Cd3Zn3Se2Te4 (Pm)

Cd3Zn3Se2Te4 was modelled from Cd3Hg3S2Te4 (Pm; itself made from HgTe by substitution) by replacing Hg by Zn, then replacing S by Se.

How was it computed?
r2SCAN: meta-GGA DFT (VASP), gave the structure
PBE0@PBE: hybrid DFT (GPAW), at the r2SCAN geometry
PBEsol: plane-wave DFT (VASP), relaxed for itself

Computing times, on virtual CPUs of a shared Intel Xeon server
Method | k-points | One run
r2SCAN (VASP) | 3×6×2 | not given
r2SCAN (GPAW) | 3×6×2 | 4.2 min on 8 CPUs
PBEsol (VASP) | 3×6×2 | not given
GLLB-SC (GPAW) | 3×6×2 | 57 s on 8 CPUs
PBE0@PBE (GPAW) | 2×3×1 | 46 s on 4 CPUs
One run is the wall time to compute the 12-atom cell from scratch, at fixed geometry with those k-points, plus any analysis of its bands, orbitals and charges, which differs between methods.

Spin-orbit coupling is left out of the properties listed below, though the crystal holds Te.

What does the calculation predict?
Property | r2SCAN | PBE0@PBE | PBEsol
Band gap (eV) | 0.82 | 1.86 | 0.33
Formation energy (eV/atom) | −0.611 | n/a | −0.434
Volume per atom (Å³) | 29.64 | n/a | 28.93
Harmonic-mean electron mass (m_e) | 0.106 | n/a | 0.059
Harmonic-mean hole mass (m_e) | 0.23 | n/a | 0.14

In r2SCAN the gap is direct; the valence edge is mainly Te p.

What is known of its stability?
At 0 K, the machine-learned potential PET-MAD-S 1.6 finds no imaginary vibration in a supercell of 24 atoms.

Where are the atoms?
Monoclinic, Pm (No. 6), with a = 7.620 Å, b = 4.363 Å, c = 10.697 Å, β = 90.2°
Se 1b (0.146, 1/2, 0.4306), 1a (0.685, 0, 0.3981)
Cd 1b (0.503, 1/2, 0.9963), 1a (0.677, 0, 0.6455), 1a (0.329, 0, 0.3555)
Te 1b (0.486, 1/2, 0.7341), 1a (0.011, 0, 0.7547), 1a (0.320, 0, 0.0922), 1b (0.847, 1/2, 0.0900)
Zn 1a (0.000, 0, 0.0029), 1b (0.840, 1/2, 0.3393), 1b (0.157, 1/2, 0.6608)